Relaxed structures: GeO2

One point defect at a time was put into GeO2: Ge vacancy; Cu interstitial. The perfect cell has 27 atoms. Its lattice was held, and the atoms relaxed.

A neutral Cu interstitial in GeO2 (P3121), 27-atom cell, relaxed in PBE (Quantum ESPRESSO):
28
Lattice="5.0831 0 5.7641 -2.5416 4.4021 5.7641 -2.5416 -4.4021 5.7641" pbc="T T T"
Ge -1.139 1.932 3.86
O 0.56 1.75 4.34
O 0.484 -1.643 5.271
O -2.027 2.53 5.274
Ge -1.183 -1.981 5.787
O -1.924 -0.43 6.246
O 3.348 -0.432 6.216
O -1.222 -3.006 7.239
O 1.245 1.222 7.182
Ge -2.981 -0.029 7.633
Ge 2.408 -0.043 7.665
O -1.378 3.115 8.159
O 1.32 -1.391 8.283
Cu -0.334 -0.545 8.672
O -1.889 0.479 9.031
O 0.805 -4.119 9.079
O 3.404 0.329 9.081
Ge -1.243 2.104 9.604
Ge 1.439 -2.588 9.683
O 0.435 1.721 10.073
O 3.124 -2.799 10.169
O 0.557 -1.844 11.053
Ge 1.35 2.357 11.468
Ge -1.144 -2.062 11.563
O -1.78 -0.467 12.023
O 1.072 1.312 12.894
Ge -2.778 -0.021 13.425
O 1.135 -1.377 14.001
